Relaxed structures: Y2Ni2Al

Films of Y2Ni2Al with (100) faces were cut to different thicknesses. Each has the bulk's composition, and bare surfaces. Indices refer to the conventional cell of the ordered crystal (Immm). The in-plane lattice was held at the bulk's, and all atoms relaxed.

The (100) surface of Y2Ni2Al (Immm), 4.1 Å film, relaxed in PBEsol (VASP):
10
Lattice="5.3355 0 0 0 8.2471 0 0 0 15.0638" pbc="T T F"
Al 2.668 4.124 6.283
Y 0 2.232 6.419
Y 0 6.015 6.419
Ni 1.525 0 7.003
Ni 3.81 0 7.003
Ni 1.142 4.124 8.061
Ni 4.193 4.124 8.061
Y 2.668 1.892 8.644
Y 2.668 6.355 8.644
Al 0 0 8.781

The (100) surface of Y2Ni2Al (Immm), 6.2 Å film, relaxed in PBEsol (VASP):
15
Lattice="5.3355 0 0 0 8.2471 0 0 0 17.1276" pbc="T T F"
Y 0 2.334 6.488
Y 0 5.913 6.488
Al 2.668 4.124 6.596
Ni 1.5 0 6.69
Ni 3.836 0 6.69
Al 0 0 8.564
Y 2.668 1.692 8.564
Ni 1.163 4.124 8.564
Ni 4.173 4.124 8.564
Y 2.668 6.555 8.564
Ni 1.5 0 10.438
Ni 3.836 0 10.438
Al 2.668 4.124 10.531
Y 0 2.334 10.64
Y 0 5.913 10.64

The (100) surface of Y2Ni2Al (Immm), 8.3 Å film, relaxed in PBEsol (VASP):
20
Lattice="5.3355 0 0 0 8.2471 0 0 0 19.1914" pbc="T T F"
Y 0 2.356 6.478
Al 2.668 4.124 6.474
Y 0 5.891 6.478
Ni 1.48 0 6.728
Ni 3.856 0 6.728
Ni 1.219 4.124 8.455
Ni 4.116 4.124 8.455
Al 0 0 8.645
Y 2.668 1.684 8.578
Y 2.668 6.563 8.578
Al 2.668 4.124 10.547
Y 0 2.439 10.614
Y 0 5.808 10.614
Ni 1.448 0 10.737
Ni 3.887 0 10.737
Ni 1.188 4.124 12.464
Ni 4.148 4.124 12.464
Al 0 0 12.717
Y 2.668 1.768 12.714
Y 2.668 6.479 12.714
